Relaxed structures: Hf3NbN4

The Nb and Hf atoms of Hf3NbN4 were arranged in different patterns on the sites that they share. All patterns used one cell of 16 atoms with 8 of these sites, and the atoms and the lattice relaxed.

Hf3NbN4 (Pmmm), relaxed in r2SCAN (VASP):
{"group": "Pmmm", "cell": {"a": 3.175, "b": 4.49, "c": 6.353}, "sites": [["Hf", "1f", 0.5, 0.5, 0], ["Hf", "2q", 0, 0, 0.2582], ["N", "1b", 0.5, 0, 0], ["N", "1d", 0.5, 0, 0.5], ["N", "2r", 0, 0.5, 0.2408], ["Nb", "1h", 0.5, 0.5, 0.5]]}

Hf3NbN4 (Pmmm), relaxed in PBEsol (VASP):
{"group": "Pmmm", "cell": {"a": 3.159, "b": 4.466, "c": 6.307}, "sites": [["Hf", "1f", 0.5, 0.5, 0], ["Hf", "2q", 0, 0, 0.2561], ["N", "1b", 0.5, 0, 0], ["N", "1d", 0.5, 0, 0.5], ["N", "2r", 0, 0.5, 0.2447], ["Nb", "1h", 0.5, 0.5, 0.5]]}

Hf3NbN4 (Fmmm), relaxed in PBEsol (VASP):
{"group": "Fmmm", "cell": {"a": 6.338, "b": 8.94, "c": 12.574}, "sites": [["Hf", "8e", 0.25, 0.25, 0], ["Hf", "8f", 0.25, 0.25, 0.25], ["Hf", "8i", 0, 0, 0.3732], ["N", "8d", 0.25, 0, 0.25], ["N", "8g", 0.2387, 0, 0.5], ["N", "16m", 0, 0.2464, 0.3747], ["Nb", "8i", 0, 0, 0.1185]]}

Hf3NbN4 (C2/c), relaxed in r2SCAN (VASP):
{"group": "C2/c", "cell": {"a": 6.417, "b": 12.592, "c": 5.497, "beta": 125.24}, "sites": [["Hf", "4e", 0, 0.0603, 0.75], ["Hf", "4e", 0, 0.1927, 0.25], ["Hf", "4e", 0, 0.3205, 0.75], ["N", "8f", 0.235, 0.0651, 0.2409], ["N", "8f", 0.2388, 0.1903, 0.7473], ["Nb", "4e", 0, 0.4374, 0.25]]}

Hf3NbN4 (C2/c), relaxed in PBEsol (VASP):
{"group": "C2/c", "cell": {"a": 6.346, "b": 12.57, "c": 5.471, "beta": 125.3}, "sites": [["Hf", "4e", 0, 0.0607, 0.75], ["Hf", "4e", 0, 0.1903, 0.25], ["Hf", "4e", 0, 0.3178, 0.75], ["N", "8f", 0.2418, 0.0639, 0.2451], ["N", "8f", 0.2434, 0.1892, 0.7482], ["Nb", "4e", 0, 0.4375, 0.25]]}
